Crystal record: LaYTe3 (P3m1)

This crystal was built from LaYS3 (P3m1; itself made from La2O3 by substitution) by replacing S by Te.

Structure relaxed by PBEsol in the program VASP. Also run on that structure: G0W0@PBE (VASP). Relaxed separately: the machine-learned potential MACE-MPA-0.

Computing times, on virtual CPUs of a shared server
Method | k-points | One run
PBEsol (VASP) | 7×7×4 | not given
SCAN (VASP) | 7×7×4 | not given
HSE06@PBE (GPAW) | 4×4×2 | 2.2 min on 2 CPUs
G0W0@PBE (VASP) | 3×3×2 | not given
MACE-MPA-0 | n/a | under 1 s on 1 CPU
One run is the wall time to compute the 5-atom cell from scratch, at fixed geometry with those k-points, plus any analysis of its bands, orbitals and charges, which differs between methods.

The G0W0@PBE k-mesh misses a band edge, which was reached by a step of 0.21 eV along the PBEsol bands. Spin-orbit coupling is left out of the properties listed below, though the crystal holds Te.

data_LaYTe3
_symmetry_space_group_name_H-M 'P3m1'
_symmetry_Int_Tables_number 156
_cell_length_a 4.964
_cell_length_b 4.964
_cell_length_c 7.884
_cell_angle_alpha 90
_cell_angle_beta 90
_cell_angle_gamma 120
loop_
_atom_site_label
_atom_site_fract_x
_atom_site_fract_y
_atom_site_fract_z
Te1 0.3333 0.6667 0.3707
Te2 0 0 0.6523
Te3 0.6667 0.3333 0.9921
Y1 0.3333 0.6667 0.7647
La1 0 0 0.2202

Property | Method and value
Band gap (eV) | PBEsol gives 0.66, G0W0@PBE gives 1.30
Formation energy (eV/atom) | PBEsol gives −1.340, MACE-MPA-0 gives −1.388
Volume per atom (Å³) | PBEsol gives 33.64, MACE-MPA-0 gives 35.67
Bulk modulus (GPa) | PBEsol gives 44, MACE-MPA-0 gives 40
Harmonic-mean electron mass (m_e) | PBEsol gives 0.366
Harmonic-mean hole mass (m_e) | PBEsol gives 0.22

In PBEsol the gap is indirect; the valence edge is mainly Te p; the conduction edge is mainly Y d and La d. LDA in the program GPAW has no result, as it didn't converge within the allowed steps.

At 0 K, PBEsol finds no imaginary vibration at the zone centre, though MACE-MPA-0 finds a vibration that is very soft or unstable.